Trigonal Li4AuInGe2 from first principles

Li4AuInGe2 was derived from Li4AgInSn2 (R-3m; itself made from Li2ZnSn by substitution) by replacing Ag by Au, then replacing Sn by Ge.

Structure relaxed by PBE in the program VASP. Relaxed separately: the machine-learned potential PET-OMat-S.

Computing times, on virtual CPUs of a shared server
Method | k-points | One run
PBE (VASP) | 9×9×9 | 2.6 min on 2 CPUs
PET-OMat-S | n/a | under 1 s on 1 CPU
One run is the wall time to compute the 8-atom cell from scratch, at fixed geometry with those k-points, plus any analysis of its bands, orbitals and charges, which differs between methods.

A machine-learned potential finds that this structure, once disturbed, distorts and gains at least 44 meV per atom. The density of states is a broadened average over interpolated bands, and can be 20% or more from the value at the Fermi level itself.

data_Li4AuInGe2
_symmetry_space_group_name_H-M 'R-3m'
_symmetry_Int_Tables_number 166
_cell_length_a 4.506
_cell_length_b 4.506
_cell_length_c 22.198
_cell_angle_alpha 90
_cell_angle_beta 90
_cell_angle_gamma 120
loop_
_atom_site_label
_atom_site_fract_x
_atom_site_fract_y
_atom_site_fract_z
Li1 0 0 0.3704
Li2 0 0 0.119
Au1 0 0 0
In1 0 0 0.5
Ge1 0 0 0.2485

At 0 K, PET-OMat-S finds almost no stiffness against one strain.

Property | PBE | PET-OMat-S
Formation energy (eV/atom) | −0.324 | −0.321
Volume per atom (Å³) | 16.26 | 16.24
Density of states at E_F (states/eV per atom) | 0.31 | n/a

It has no band gap in PBE.